Hg4SnSe5 (I4/mmm)

Hg4SnSe5 was modelled from Pb4SnSe5 (I4/mmm; itself made from Pb4SnS5 by substitution) by replacing Pb by Hg.

How was it computed?
The geometry is from PBEsol (VASP, 500 eV cutoff) under symmetry constraints. Values from the machine-learned potential PET-OMat-S follow a separate relaxation.

Computing times, on virtual CPUs of a shared server
Method | k-points | One run
PBEsol (VASP) | 8×8×8 | 2.3 min on 4 CPUs
MS2 (VASP) | 8×8×8 | 6.5 min on 4 CPUs
PET-OMat-S | n/a | under 1 s on 1 CPU
One run is the wall time to compute the 10-atom cell from scratch, at fixed geometry with those k-points, plus any analysis of its bands, orbitals and charges, which differs between methods.

A machine-learned potential finds that this structure, once disturbed, distorts and gains at least 82 meV per atom. The density of states is a broadened average over interpolated bands, and can be 20% or more from the value at the Fermi level itself.

Where are the atoms?
The crystal is tetragonal (I4/mmm). Its primitive cell in POSCAR format:
Hg4SnSe5
1.0
0 -4.0419 0
-4.0419 0 0
2.021 -2.021 -14.361
Se Sn Hg
5 1 4
Direct
0.5 0.5 0
0.6997 0.3003 0.6006
0.0989 0.9011 0.8022
0.9011 0.0989 0.1978
0.3003 0.6997 0.3994
0 0 0
0.3978 0.6022 0.2044
0.799 0.201 0.402
0.201 0.799 0.598
0.6022 0.3978 0.7956

What does the calculation predict?
Method | Formation energy (eV/atom) | Volume per atom (Å³) | Bulk modulus (GPa) | Density of states at E_F (states/eV per atom)
PBEsol | −0.187 | 23.46 | n/a | 0.34
PET-OMat-S | −0.130 | 25.10 | 51 | n/a

It has no band gap in PBEsol.

What is known of its stability?
At 0 K, PET-OMat-S finds it unstable, with imaginary vibration in a supercell of 40 atoms (down to 84i cm⁻¹).